Relaxed structures: Zr2Si

In Zr2Si, a fraction x of the Si atoms was replaced by Ge. Every composition used one cell of 12 atoms with 4 of these sites, and the atoms and the lattice relaxed.

Zr2Si (I4/mcm), relaxed in optB86b-vdW (VASP):
{"group": "I4/mcm", "cell": {"a": 6.601, "c": 5.283}, "sites": [["Si", "4a", 0, 0, 0.25], ["Zr", "8h", 0.1572, 0.3428, 0]]}

Zr8Si3Ge (P422), relaxed in PBEsol (our DFT code):
{"group": "P422", "cell": {"a": 6.57, "c": 5.283}, "sites": [["Ge", "1a", 0, 0, 0], ["Si", "1b", 0, 0, 0.5], ["Si", "1c", 0.5, 0.5, 0], ["Si", "1d", 0.5, 0.5, 0.5], ["Zr", "8p", 0.1582, 0.3441, 0.252]]}

Zr8Si3Ge (P422), relaxed in TM (VASP):
{"group": "P422", "cell": {"a": 6.608, "c": 5.294}, "sites": [["Ge", "1a", 0, 0, 0], ["Si", "1b", 0, 0, 0.5], ["Si", "1c", 0.5, 0.5, 0], ["Si", "1d", 0.5, 0.5, 0.5], ["Zr", "8p", 0.1587, 0.3435, 0.252]]}

Zr4SiGe (I422), relaxed in optB86b-vdW (VASP):
{"group": "I422", "cell": {"a": 6.619, "c": 5.332}, "sites": [["Ge", "2a", 0, 0, 0], ["Si", "2b", 0, 0, 0.5], ["Zr", "8j", 0.1565, 0.3435, 0.75]]}

Zr4SiGe (I422), relaxed in TM (VASP):
{"group": "I422", "cell": {"a": 6.618, "c": 5.319}, "sites": [["Ge", "2a", 0, 0, 0], ["Si", "2b", 0, 0, 0.5], ["Zr", "8j", 0.1572, 0.3428, 0.75]]}

Zr8SiGe3 (P422), relaxed in PBEsol (our DFT code):
{"group": "P422", "cell": {"a": 6.589, "c": 5.333}, "sites": [["Ge", "1a", 0, 0, 0], ["Ge", "1b", 0, 0, 0.5], ["Ge", "1c", 0.5, 0.5, 0], ["Si", "1d", 0.5, 0.5, 0.5], ["Zr", "8p", 0.1575, 0.3448, 0.2522]]}

Zr8SiGe3 (P422), relaxed in TM (VASP):
{"group": "P422", "cell": {"a": 6.627, "c": 5.346}, "sites": [["Ge", "1a", 0, 0, 0], ["Ge", "1b", 0, 0, 0.5], ["Ge", "1c", 0.5, 0.5, 0], ["Si", "1d", 0.5, 0.5, 0.5], ["Zr", "8p", 0.158, 0.3442, 0.2521]]}

Zr2Ge (I4/mcm), relaxed in optB86b-vdW (VASP):
{"group": "I4/mcm", "cell": {"a": 6.637, "c": 5.381}, "sites": [["Ge", "4a", 0, 0, 0.25], ["Zr", "8h", 0.1558, 0.3442, 0]]}
